Relaxed structures: Hf8C3N5

One point defect at a time was put into Hf8C3N5: C-on-N antisite (site 3 of 3); Hf vacancy (site 2 of 4). The perfect cell has 32 atoms. Its lattice was held, and the atoms relaxed.

Hf8C3N5 (P-1), relaxed in r2SCAN:
{"group": "P-1", "cell": {"a": 3.178, "b": 6.334, "c": 10.029, "alpha": 81.05, "beta": 80.88, "gamma": 75.47}, "sites": [["C", "1g", 0, 0.5, 0.5], ["C", "2i", 0.4986, 0.2495, 0.7534], ["Hf", "2i", 0.1217, 0.1506, 0.6062], ["Hf", "2i", 0.1229, 0.6496, 0.1048], ["Hf", "2i", 0.3754, 0.1032, 0.1456], ["Hf", "2i", 0.3772, 0.6006, 0.6444], ["N", "1a", 0, 0, 0], ["N", "2i", 0.2468, 0.6312, 0.8754], ["N", "2i", 0.2511, 0.125, 0.3727]]}

Hf8C3N5 (P-1), relaxed in PBEsol:
{"group": "P-1", "cell": {"a": 3.161, "b": 6.29, "c": 9.969, "alpha": 94.25, "beta": 99.12, "gamma": 104.56}, "sites": [["C", "1h", 0.5, 0.5, 0.5], ["C", "2i", 0.2518, 0.7506, 0.7531], ["Hf", "2i", 0.0219, 0.3988, 0.6447], ["Hf", "2i", 0.2277, 0.351, 0.1046], ["Hf", "2i", 0.2719, 0.1494, 0.3942], ["Hf", "2i", 0.4791, 0.1037, 0.8545], ["N", "1a", 0, 0, 0], ["N", "2i", 0.1225, 0.3697, 0.8754], ["N", "2i", 0.3761, 0.125, 0.6273]]}

A neutral C-on-N antisite (site 3 of 3) in Hf8C3N5 (P-1), 32-atom cell, relaxed in r2SCAN:
32
Lattice="-6.1312 1.5892 0.0033 0 6.3568 0 -1.2045 -1.5892 -9.8289" pbc="T T T"
N -1.206 1.599 -9.827
Hf -3.212 1.584 -8.794
Hf -3.212 4.772 -8.8
N -4.923 -0.008 -8.623
N -4.915 3.187 -8.619
Hf -6.493 1.587 -8.395
Hf -6.522 4.77 -8.399
C -2.438 0.001 -7.416
C -2.43 3.176 -7.424
Hf -4.468 -0.007 -6.343
Hf -4.476 3.186 -6.344
C -6.123 1.59 -6.155
N -6.121 4.767 -6.161
Hf -1.642 1.596 -5.947
Hf -1.631 4.761 -5.946
C -3.664 1.587 -4.906
C -3.674 4.77 -4.894
Hf -5.715 1.592 -3.871
Hf -5.689 4.766 -3.865
N -1.217 1.598 -3.639
N -1.224 4.759 -3.646
Hf -2.894 3.173 -3.49
Hf -2.894 6.361 -3.498
C -4.896 3.184 -2.413
C -4.897 6.352 -2.425
Hf -0.808 1.593 -1.43
Hf -0.808 4.764 -1.434
N -2.41 3.181 -1.221
N -2.414 6.355 -1.223
Hf -4.113 1.584 -1.031
Hf -4.109 4.772 -1.025
N -0.003 6.347 -0.006

A neutral C-on-N antisite (site 3 of 3) in Hf8C3N5 (P-1), 32-atom cell, relaxed in PBEsol:
32
Lattice="-6.0877 1.5806 0.0088 0 6.3225 0 -1.1871 -1.5806 -9.7714" pbc="T T T"
Hf -3.184 1.577 -8.742
Hf -3.183 4.746 -8.749
N -4.871 -0.008 -8.565
N -4.866 3.169 -8.563
Hf -6.435 1.579 -8.348
Hf -6.462 4.744 -8.344
C -2.404 0.001 -7.363
C -2.404 3.159 -7.374
Hf -4.429 -0.009 -6.305
Hf -4.436 3.171 -6.306
C -6.074 1.581 -6.114
N -6.072 4.741 -6.12
Hf -1.622 1.59 -5.906
Hf -1.612 4.733 -5.906
C -3.643 1.579 -4.879
C -3.645 4.744 -4.864
Hf -5.681 1.583 -3.843
Hf -5.655 4.74 -3.843
N -1.208 1.589 -3.622
N -1.213 4.734 -3.627
Hf -2.868 3.157 -3.465
Hf -2.867 6.326 -3.474
C -4.862 3.166 -2.398
C -4.863 6.318 -2.408
Hf -0.806 1.584 -1.419
Hf -0.806 4.738 -1.421
N -2.398 3.162 -1.214
N -2.4 6.322 -1.215
Hf -4.078 1.576 -1.019
Hf -4.074 4.746 -1.016
N 0.001 3.171 0.001
N -0.001 6.313 -0.006

A neutral Hf vacancy (site 2 of 4) in Hf8C3N5 (P-1), 32-atom cell, relaxed in r2SCAN:
31
Lattice="-6.1312 1.5892 0.0033 0 6.3568 0 -1.2045 -1.5892 -9.8289" pbc="T T T"
Hf -3.221 1.575 -8.785
Hf -3.153 4.786 -8.803
N -4.855 -0.107 -8.632
N -4.828 3.276 -8.619
Hf -6.466 4.759 -8.452
C -2.494 0.015 -7.369
C -2.384 3.177 -7.428
Hf -4.48 3.159 -6.362
Hf -4.51 0.019 -6.338
N -6.115 4.756 -6.194
Hf -1.619 1.547 -5.98
N -6.13 1.602 -6.007
Hf -1.625 4.814 -5.986
C -3.653 1.594 -4.909
C -3.672 4.765 -4.927
Hf -5.692 4.763 -3.867
Hf -5.699 1.593 -3.844
N -1.225 4.762 -3.683
N -1.214 1.598 -3.647
Hf -2.893 3.176 -3.493
Hf -2.899 6.361 -3.493
C -4.914 3.187 -2.378
C -4.905 6.344 -2.42
Hf -0.822 4.762 -1.463
Hf -0.79 1.596 -1.383
N -2.458 3.176 -1.204
N -2.43 6.364 -1.233
Hf -4.143 1.583 -0.955
Hf -4.145 4.769 -0.949
N -0.045 3.265 -0.085
N -0.029 6.264 -0.1

A neutral Hf vacancy (site 2 of 4) in Hf8C3N5 (P-1), 32-atom cell, relaxed in PBEsol:
31
Lattice="-6.0877 1.5806 0.0088 0 6.3225 0 -1.1871 -1.5806 -9.7714" pbc="T T T"
Hf -3.119 4.757 -8.751
Hf -3.195 1.57 -8.737
N -4.811 -0.095 -8.567
N -4.789 3.248 -8.561
Hf -6.414 4.732 -8.395
C -2.363 3.159 -7.375
C -2.454 0.014 -7.332
Hf -4.474 0.018 -6.305
Hf -4.445 3.143 -6.327
N -6.069 4.732 -6.146
N -6.078 1.593 -5.983
Hf -1.6 1.543 -5.94
Hf -1.604 4.784 -5.946
C -3.628 1.584 -4.878
C -3.643 4.741 -4.894
Hf -5.664 1.584 -3.816
Hf -5.657 4.737 -3.844
N -1.213 4.738 -3.666
N -1.204 1.587 -3.628
Hf -2.866 3.159 -3.467
Hf -2.871 6.326 -3.468
C -4.874 3.169 -2.367
C -4.869 6.31 -2.402
Hf -0.82 4.737 -1.451
Hf -0.785 1.587 -1.373
N -2.442 3.157 -1.201
N -2.42 6.332 -1.221
Hf -4.107 1.577 -0.942
Hf -4.111 4.743 -0.939
N -0.04 3.241 -0.08
N -0.023 6.236 -0.093
